Relaxed structures: Mg3Ag4Al

The amount of Au in Mg3Ag4Al was varied, by putting it in place of one Mg atom (14-fold site) in cells of 72, 40 and 16 atoms. In each cell the atoms and the lattice relaxed.

Mg3Ag4Al (I4/mmm), relaxed in rev-vdW-DF2 (VASP):
{"group": "I4/mmm", "cell": {"a": 4.618, "c": 13.088}, "sites": [["Ag", "8g", 0, 0.5, 0.121], ["Al", "2b", 0, 0, 0.5], ["Mg", "2a", 0, 0, 0], ["Mg", "4e", 0, 0, 0.2521]]}

Au substituting for Mg (14-fold site) in Mg3Ag4Al (I4/mmm), 3.7% Au, relaxed in r2SCAN (our DFT code):
{"group": "I4mm", "cell": {"a": 13.797, "c": 13.149}, "sites": [["Ag", "4b", 0, 0.5, 0.2134], ["Ag", "4b", 0, 0.5, 0.4543], ["Ag", "8d", 0, 0.1642, 0.9508], ["Ag", "8d", 0, 0.1645, 0.4524], ["Ag", "8d", 0, 0.1672, 0.7121], ["Ag", "8d", 0, 0.1724, 0.2169], ["Ag", "16e", 0.1655, 0.3321, 0.2122], ["Ag", "16e", 0.1659, 0.3312, 0.9545], ["Al", "2a", 0, 0, 0.8297], ["Al", "8c", 0.1676, 0.1676, 0.335], ["Al", "8d", 0, 0.3325, 0.8332], ["Au", "2a", 0, 0, 0.0906], ["Mg", "2a", 0, 0, 0.3251], ["Mg", "2a", 0, 0, 0.5857], ["Mg", "8c", 0.1618, 0.1618, 0.0866], ["Mg", "8c", 0.1672, 0.1672, 0.8313], ["Mg", "8c", 0.1672, 0.1672, 0.5802], ["Mg", "8d", 0, 0.3329, 0.5857], ["Mg", "8d", 0, 0.3335, 0.08], ["Mg", "8d", 0, 0.3346, 0.3358]]}

Au substituting for Mg (14-fold site) in Mg3Ag4Al (I4/mmm), 3.7% Au, relaxed in PBEsol (our DFT code):
{"group": "I4mm", "cell": {"a": 13.712, "c": 13.083}, "sites": [["Ag", "4b", 0, 0.5, 0.2136], ["Ag", "4b", 0, 0.5, 0.4542], ["Ag", "8d", 0, 0.1645, 0.4524], ["Ag", "8d", 0, 0.1646, 0.9504], ["Ag", "8d", 0, 0.167, 0.7124], ["Ag", "8d", 0, 0.1717, 0.2169], ["Ag", "16e", 0.1653, 0.3319, 0.2121], ["Ag", "16e", 0.1659, 0.3311, 0.9546], ["Al", "2a", 0, 0, 0.8307], ["Al", "8c", 0.1676, 0.1676, 0.3351], ["Al", "8d", 0, 0.3326, 0.8332], ["Au", "2a", 0, 0, 0.0892], ["Mg", "2a", 0, 0, 0.3253], ["Mg", "2a", 0, 0, 0.5852], ["Mg", "8c", 0.1614, 0.1614, 0.0859], ["Mg", "8c", 0.1673, 0.1673, 0.5809], ["Mg", "8c", 0.1674, 0.1674, 0.8312], ["Mg", "8d", 0, 0.3329, 0.5852], ["Mg", "8d", 0, 0.3335, 0.0806], ["Mg", "8d", 0, 0.3344, 0.3359]]}

Au substituting for Mg (14-fold site) in Mg3Ag4Al (I4/mmm), 3.7% Au, relaxed in HSE06 (our DFT code):
{"group": "I4mm", "cell": {"a": 13.889, "c": 13.227}, "sites": [["Ag", "4b", 0, 0.5, 0.2134], ["Ag", "4b", 0, 0.5, 0.4543], ["Ag", "8d", 0, 0.1645, 0.4524], ["Ag", "8d", 0, 0.1647, 0.9506], ["Ag", "8d", 0, 0.1671, 0.7123], ["Ag", "8d", 0, 0.1719, 0.2168], ["Ag", "16e", 0.1654, 0.3319, 0.2119], ["Ag", "16e", 0.1659, 0.3311, 0.9547], ["Al", "2a", 0, 0, 0.8308], ["Al", "8c", 0.1677, 0.1677, 0.3352], ["Al", "8d", 0, 0.3326, 0.8332], ["Au", "2a", 0, 0, 0.0893], ["Mg", "2a", 0, 0, 0.3247], ["Mg", "2a", 0, 0, 0.5859], ["Mg", "8c", 0.1612, 0.1612, 0.0867], ["Mg", "8c", 0.1672, 0.1672, 0.5801], ["Mg", "8c", 0.1674, 0.1674, 0.8313], ["Mg", "8d", 0, 0.3328, 0.5859], ["Mg", "8d", 0, 0.3335, 0.08], ["Mg", "8d", 0, 0.3345, 0.3358]]}

Au substituting for Mg (14-fold site) in Mg3Ag4Al (I4/mmm), 6.67% Au, relaxed in r2SCAN (our DFT code):
{"group": "I4", "cell": {"a": 10.26, "c": 13.179}, "sites": [["Ag", "4b", 0, 0.5, 0.0765], ["Ag", "4b", 0, 0.5, 0.3235], ["Ag", "8c", 0.0988, 0.1952, 0.5807], ["Ag", "8c", 0.1004, 0.2, 0.081], ["Ag", "8c", 0.1029, 0.2007, 0.8221], ["Ag", "8c", 0.1038, 0.2068, 0.3169], ["Al", "2a", 0, 0, 0.7058], ["Al", "8c", 0.1013, 0.6972, 0.1979], ["Au", "2a", 0, 0, 0.441], ["Mg", "2a", 0, 0, 0.2066], ["Mg", "2a", 0, 0, 0.9486], ["Mg", "8c", 0.0965, 0.6992, 0.6999], ["Mg", "8c", 0.0974, 0.7072, 0.4466], ["Mg", "8c", 0.0992, 0.7007, 0.9543]]}

Au substituting for Mg (14-fold site) in Mg3Ag4Al (I4/mmm), 6.67% Au, relaxed in PBEsol (our DFT code):
{"group": "I4", "cell": {"a": 10.18, "c": 13.151}, "sites": [["Ag", "4b", 0, 0.5, 0.076], ["Ag", "4b", 0, 0.5, 0.324], ["Ag", "8c", 0.0989, 0.1955, 0.5815], ["Ag", "8c", 0.1006, 0.2003, 0.0808], ["Ag", "8c", 0.1029, 0.201, 0.8217], ["Ag", "8c", 0.1031, 0.2055, 0.3167], ["Al", "2a", 0, 0, 0.7054], ["Al", "8c", 0.1011, 0.6972, 0.1978], ["Au", "2a", 0, 0, 0.4427], ["Mg", "2a", 0, 0, 0.2053], ["Mg", "2a", 0, 0, 0.949], ["Mg", "8c", 0.0968, 0.6985, 0.7002], ["Mg", "8c", 0.0971, 0.7081, 0.4474], ["Mg", "8c", 0.0993, 0.7008, 0.9533]]}

Au substituting for Mg (14-fold site) in Mg3Ag4Al (I4/mmm), 6.67% Au, relaxed in HSE06 (our DFT code):
{"group": "I4", "cell": {"a": 10.342, "c": 13.219}, "sites": [["Ag", "4b", 0, 0.5, 0.0761], ["Ag", "4b", 0, 0.5, 0.3239], ["Ag", "8c", 0.099, 0.1962, 0.5806], ["Ag", "8c", 0.1004, 0.1995, 0.0811], ["Ag", "8c", 0.1029, 0.2004, 0.8218], ["Ag", "8c", 0.1036, 0.2065, 0.3174], ["Al", "2a", 0, 0, 0.7042], ["Al", "8c", 0.101, 0.6971, 0.1979], ["Au", "2a", 0, 0, 0.4425], ["Mg", "2a", 0, 0, 0.2077], ["Mg", "2a", 0, 0, 0.9481], ["Mg", "8c", 0.0967, 0.6988, 0.6999], ["Mg", "8c", 0.0974, 0.7077, 0.4464], ["Mg", "8c", 0.0988, 0.701, 0.9543]]}

Au substituting for Mg (14-fold site) in Mg3Ag4Al (I4/mmm), 16.7% Au, relaxed in r2SCAN (our DFT code):
16
Lattice="4.6837 4.6837 0 4.4592 -4.4592 0 -2.2296 2.2296 -6.6145" pbc="T T T"
Al 0 0 -6.545
Mg 2.23 -2.23 -6.422
Ag 2.345 0.171 -5.03
Ag 0.171 2.345 -5.03
Ag 4.513 2.339 -5.03
Ag 2.339 4.513 -5.03
Au 2.23 -2.23 -3.442
Mg 0 0 -3.418
Mg 4.571 0.112 -3.285
Mg 2.342 2.342 -3.18
Ag 4.445 -2.257 -1.577
Ag 2.202 -0.015 -1.577
Ag 6.941 0.239 -1.577
Ag 4.698 2.481 -1.577
Mg 4.571 0.112 -0.1
Al 2.342 2.342 -0.099

Au substituting for Mg (14-fold site) in Mg3Ag4Al (I4/mmm), 16.7% Au, relaxed in PBEsol (our DFT code):
16
Lattice="4.6564 4.6564 0 4.4252 -4.4252 0 -2.2126 2.2126 -6.5771" pbc="T T T"
Al 0 0 -6.511
Mg 2.213 -2.213 -6.385
Ag 2.334 0.168 -5.001
Ag 0.168 2.334 -5.001
Ag 4.488 2.323 -5.001
Ag 2.323 4.488 -5.001
Au 2.213 -2.213 -3.415
Mg 0 0 -3.395
Mg 4.541 0.116 -3.254
Mg 2.328 2.328 -3.172
Ag 4.411 -2.24 -1.569
Ag 2.185 -0.014 -1.569
Ag 6.897 0.246 -1.569
Ag 4.671 2.471 -1.569
Mg 4.541 0.116 -0.099
Al 2.328 2.328 -0.106

Au substituting for Mg (14-fold site) in Mg3Ag4Al (I4/mmm), 16.7% Au, relaxed in rev-vdW-DF2 (VASP):
16
Lattice="4.7042 4.7042 0 4.4543 -4.4543 0 -2.2271 2.2271 -6.6077" pbc="T T T"
Al 0 0 -6.544
Mg 2.227 -2.227 -6.404
Ag 2.352 0.185 -5.019
Ag 0.185 2.352 -5.019
Ag 4.519 2.352 -5.019
Ag 2.352 4.519 -5.019
Au 2.227 -2.227 -3.445
Mg 0 0 -3.412
Mg 4.579 0.125 -3.271
Mg 2.352 2.352 -3.181
Ag 4.45 -2.253 -1.58
Ag 2.202 -0.004 -1.58
Ag 6.957 0.254 -1.58
Ag 4.709 2.502 -1.58
Mg 4.579 0.125 -0.109
Al 2.352 2.352 -0.1

Au substituting for Mg (14-fold site) in Mg3Ag4Al (I4/mmm), 16.7% Au, relaxed in HSE06 (our DFT code):
16
Lattice="4.7198 4.7198 0 4.4921 -4.4921 0 -2.2461 2.2461 -6.6338" pbc="T T T"
Al 0 0 -6.592
Mg 2.246 -2.246 -6.446
Ag 2.354 0.159 -5.041
Ag 0.159 2.354 -5.041
Ag 4.56 2.366 -5.041
Ag 2.366 4.56 -5.041
Au 2.246 -2.246 -3.429
Mg 0 0 -3.421
Mg 4.606 0.114 -3.305
Mg 2.36 2.36 -3.201
Ag 4.49 -2.265 -1.584
Ag 2.227 -0.002 -1.584
Ag 6.985 0.23 -1.584
Ag 4.722 2.493 -1.584
Mg 4.606 0.114 -0.082
Al 2.36 2.36 -0.093
